Relaxed structures: Ge3SeTe2

In Ge3SeTe2, every Ge atom was replaced by Cd, Sn or Pb. Each began in the structure of Ge3SeTe2, and the atoms and the lattice relaxed within its symmetry.

Ge3SeTe2 (P3m1), relaxed in PBEsol (our DFT code):
{"group": "P3m1", "cell": {"a": 4.085, "c": 10.231}, "sites": [["Ge", "1a", 0, 0, 0.6516], ["Ge", "1b", "1/3", "2/3", 0.9984], ["Ge", "1c", "2/3", "1/3", 0.3035], ["Se", "1a", 0, 0, 0.1259], ["Te", "1b", "1/3", "2/3", 0.4556], ["Te", "1c", "2/3", "1/3", 0.8032]]}

Ge3SeTe2 (P3m1), relaxed in PBE0 (VASP):
{"group": "P3m1", "cell": {"a": 4.084, "c": 10.853}, "sites": [["Ge", "1a", 0, 0, 0.6593], ["Ge", "1b", "1/3", "2/3", 0.0027], ["Ge", "1c", "2/3", "1/3", 0.3128], ["Se", "1a", 0, 0, 0.1167], ["Te", "1b", "1/3", "2/3", 0.4505], ["Te", "1c", "2/3", "1/3", 0.7962]]}

Cd3SeTe2 (P-3m1), unstable to distortion according to a learned potential, relaxed in HSE06 (our DFT code):
{"group": "P-3m1", "cell": {"a": 4.196, "c": 10.355}, "sites": [["Cd", "1b", 0, 0, 0.5], ["Cd", "2d", "1/3", "2/3", 0.8472], ["Se", "1a", 0, 0, 0], ["Te", "2d", "1/3", "2/3", 0.3269]]}

Cd3SeTe2 (P-3m1), unstable to distortion according to a learned potential, relaxed in LDA (CP2K):
{"group": "P-3m1", "cell": {"a": 4.12, "c": 10.212}, "sites": [["Cd", "1b", 0, 0, 0.5], ["Cd", "2d", "1/3", "2/3", 0.8484], ["Se", "1a", 0, 0, 0], ["Te", "2d", "1/3", "2/3", 0.327]]}

Sn3SeTe2 (P3m1), relaxed in PBEsol (our DFT code):
{"group": "P3m1", "cell": {"a": 4.37, "c": 10.664}, "sites": [["Se", "1a", 0, 0, 0.1388], ["Sn", "1a", 0, 0, 0.6404], ["Sn", "1b", "1/3", "2/3", 0.9892], ["Sn", "1c", "2/3", "1/3", 0.2915], ["Te", "1b", "1/3", "2/3", 0.4649], ["Te", "1c", "2/3", "1/3", 0.8134]]}

Sn3SeTe2 (P3m1), relaxed in r2SCAN (our DFT code):
{"group": "P3m1", "cell": {"a": 4.41, "c": 11.062}, "sites": [["Se", "1a", 0, 0, 0.1259], ["Sn", "1a", 0, 0, 0.651], ["Sn", "1b", "1/3", "2/3", 0.9976], ["Sn", "1c", "2/3", "1/3", 0.3035], ["Te", "1b", "1/3", "2/3", 0.4565], ["Te", "1c", "2/3", "1/3", 0.8037]]}

Sn3SeTe2 (P3m1), relaxed in HSE06 (our DFT code):
{"group": "P3m1", "cell": {"a": 4.402, "c": 11.029}, "sites": [["Se", "1a", 0, 0, 0.1267], ["Sn", "1a", 0, 0, 0.6505], ["Sn", "1b", "1/3", "2/3", 0.9973], ["Sn", "1c", "2/3", "1/3", 0.3031], ["Te", "1b", "1/3", "2/3", 0.457], ["Te", "1c", "2/3", "1/3", 0.8037]]}

Sn3SeTe2 (P3m1), relaxed in LDA (CP2K):
{"group": "P3m1", "cell": {"a": 4.339, "c": 10.603}, "sites": [["Se", "1a", 0, 0, 0.1377], ["Sn", "1a", 0, 0, 0.6414], ["Sn", "1b", "1/3", "2/3", 0.9901], ["Sn", "1c", "2/3", "1/3", 0.2926], ["Te", "1b", "1/3", "2/3", 0.4639], ["Te", "1c", "2/3", "1/3", 0.8125]]}

Pb3SeTe2 (P-3m1), relaxed in PBE0 (VASP):
{"group": "P-3m1", "cell": {"a": 4.519, "c": 11.093}, "sites": [["Pb", "1b", 0, 0, 0.5], ["Pb", "2d", "1/3", "2/3", 0.8472], ["Se", "1a", 0, 0, 0], ["Te", "2d", "1/3", "2/3", 0.3268]]}

Sn3SeTe2 (P-3m1), held on the lattice of Ge3SeTe2, relaxed in PBEsol (our DFT code):
{"group": "P-3m1", "cell": {"a": 4.085, "c": 10.253}, "sites": [["Se", "1a", 0, 0, 0], ["Sn", "1b", 0, 0, 0.5], ["Sn", "2d", "1/3", "2/3", 0.8496], ["Te", "2d", "1/3", "2/3", 0.3248]]}

Sn3SeTe2 (P-3m1), held on the lattice of Ge3SeTe2, relaxed in HSE06 (our DFT code):
{"group": "P-3m1", "cell": {"a": 4.099, "c": 10.752}, "sites": [["Se", "1a", 0, 0, 0], ["Sn", "1b", 0, 0, 0.5], ["Sn", "2d", "1/3", "2/3", 0.8475], ["Te", "2d", "1/3", "2/3", 0.3258]]}

Sn3SeTe2 (P-3m1), held on the lattice of Ge3SeTe2, relaxed in LDA (CP2K):
{"group": "P-3m1", "cell": {"a": 4.061, "c": 10.268}, "sites": [["Se", "1a", 0, 0, 0], ["Sn", "1b", 0, 0, 0.5], ["Sn", "2d", "1/3", "2/3", 0.8488], ["Te", "2d", "1/3", "2/3", 0.3251]]}
